Relaxed structures: HfCl4

In HfCl4, a fraction x of the Hf atoms was replaced by Zr. Every composition used one cell of 10 atoms with 2 of these sites, and the atoms and the lattice relaxed.

HfCl4 (P2/c), relaxed in r2SCAN+D3(BJ) (VASP):
{"group": "P2/c", "cell": {"a": 6.287, "b": 7.317, "c": 6.169, "beta": 108.96}, "sites": [["Cl", "4g", 0.2448, 0.1353, 0.0187], ["Cl", "4g", 0.2719, 0.3909, 0.5029], ["Hf", "2f", 0.5, 0.3362, 0.25]]}

HfCl4 (P2/c), relaxed in LDA (SIESTA):
{"group": "P2/c", "cell": {"a": 5.976, "b": 6.945, "c": 5.92, "beta": 108.97}, "sites": [["Cl", "4g", 0.2346, 0.122, 0.0026], ["Cl", "4g", 0.2597, 0.3861, 0.5063], ["Hf", "2f", 0.5, 0.3282, 0.25]]}

HfZrCl8 (P2), relaxed in LDA (SIESTA):
{"group": "P2", "cell": {"a": 5.938, "b": 6.957, "c": 5.985, "beta": 108.91}, "sites": [["Cl", "2e", 0.2413, 0.3873, 0.7418], ["Cl", "2e", 0.2481, 0.8783, 0.7633], ["Cl", "2e", 0.2501, 0.1201, 0.2306], ["Cl", "2e", 0.2549, 0.6155, 0.2592], ["Hf", "1b", 0, 0.6718, 0.5], ["Zr", "1d", 0.5, 0.3258, 0.5]]}

ZrCl4 (P2/c), relaxed in LDA (SIESTA):
{"group": "P2/c", "cell": {"a": 5.99, "b": 6.974, "c": 5.954, "beta": 108.83}, "sites": [["Cl", "4g", 0.2329, 0.1196, 0.999], ["Cl", "4g", 0.2576, 0.3859, 0.5072], ["Zr", "2f", 0.5, 0.3256, 0.25]]}
